Relaxed structures: Hg2SO4

A uniaxial stress strained Hg2SO4 along [010]. Positive strain is tensile. The atoms and the rest of the lattice relaxed, so that the only stress is the imposed one.

Hg2SO4 (P2/c), -0.8% uniaxial strain along [010], relaxed in r2SCAN+D3(BJ) (VASP):
{"group": "P2/c", "cell": {"a": 6.341, "b": 4.359, "c": 8.397, "beta": 92.38}, "sites": [["Hg", "4g", 0.192, 0.0571, 0.474], ["O", "4g", 0.3054, 0.3831, 0.7408], ["O", "4g", 0.4978, 0.2335, 0.3944], ["S", "2f", 0.5, 0.4388, 0.25]]}

Hg2SO4 (P2/c), -0.8% uniaxial strain along [010], relaxed in rev-vdW-DF2 (VASP):
{"group": "P2/c", "cell": {"a": 6.363, "b": 4.403, "c": 8.501, "beta": 92.47}, "sites": [["Hg", "4g", 0.1919, 0.0618, 0.4728], ["O", "4g", 0.3038, 0.3819, 0.7401], ["O", "4g", 0.498, 0.2358, 0.3944], ["S", "2f", 0.5, 0.4411, 0.25]]}

Hg2SO4 (P2/c), -1.6% uniaxial strain along [010], relaxed in r2SCAN+D3(BJ) (VASP):
{"group": "P2/c", "cell": {"a": 6.347, "b": 4.324, "c": 8.431, "beta": 92.34}, "sites": [["Hg", "4g", 0.1919, 0.0562, 0.4737], ["O", "4g", 0.3056, 0.3809, 0.7408], ["O", "4g", 0.4977, 0.2331, 0.3939], ["S", "2f", 0.5, 0.4396, 0.25]]}

Hg2SO4 (P2/c), -1.6% uniaxial strain along [010], relaxed in rev-vdW-DF2 (VASP):
{"group": "P2/c", "cell": {"a": 6.37, "b": 4.367, "c": 8.535, "beta": 92.4}, "sites": [["Hg", "4g", 0.1918, 0.0606, 0.4724], ["O", "4g", 0.304, 0.3798, 0.7402], ["O", "4g", 0.4979, 0.2354, 0.394], ["S", "2f", 0.5, 0.4419, 0.25]]}

Hg2SO4 (P2/c), -2.4% uniaxial strain along [010], relaxed in r2SCAN+D3(BJ) (VASP):
{"group": "P2/c", "cell": {"a": 6.353, "b": 4.289, "c": 8.467, "beta": 92.3}, "sites": [["Hg", "4g", 0.1918, 0.0553, 0.4734], ["O", "4g", 0.3056, 0.379, 0.7409], ["O", "4g", 0.4976, 0.2327, 0.3935], ["S", "2f", 0.5, 0.4402, 0.25]]}

Hg2SO4 (P2/c), -2.4% uniaxial strain along [010], relaxed in rev-vdW-DF2 (VASP):
{"group": "P2/c", "cell": {"a": 6.376, "b": 4.332, "c": 8.57, "beta": 92.35}, "sites": [["Hg", "4g", 0.1918, 0.0596, 0.4721], ["O", "4g", 0.3041, 0.3779, 0.7403], ["O", "4g", 0.4978, 0.2349, 0.3935], ["S", "2f", 0.5, 0.4425, 0.25]]}

Hg2SO4 (P2/c), -2.4% uniaxial strain along [010], other dimensions held, relaxed in r2SCAN+D3(BJ) (VASP):
{"group": "P2/c", "cell": {"a": 6.336, "b": 4.289, "c": 8.361, "beta": 92.42}, "sites": [["Hg", "4g", 0.1916, 0.0559, 0.4731], ["O", "4g", 0.3051, 0.3769, 0.7414], ["O", "4g", 0.4986, 0.2345, 0.3949], ["S", "2f", 0.5, 0.4422, 0.25]]}

Hg2SO4 (P2/c), -2.4% uniaxial strain along [010], other dimensions held, relaxed in rev-vdW-DF2 (VASP):
{"group": "P2/c", "cell": {"a": 6.355, "b": 4.332, "c": 8.469, "beta": 92.53}, "sites": [["Hg", "4g", 0.1915, 0.0605, 0.4717], ["O", "4g", 0.3034, 0.3761, 0.7406], ["O", "4g", 0.4988, 0.2366, 0.3948], ["S", "2f", 0.5, 0.4443, 0.25]]}
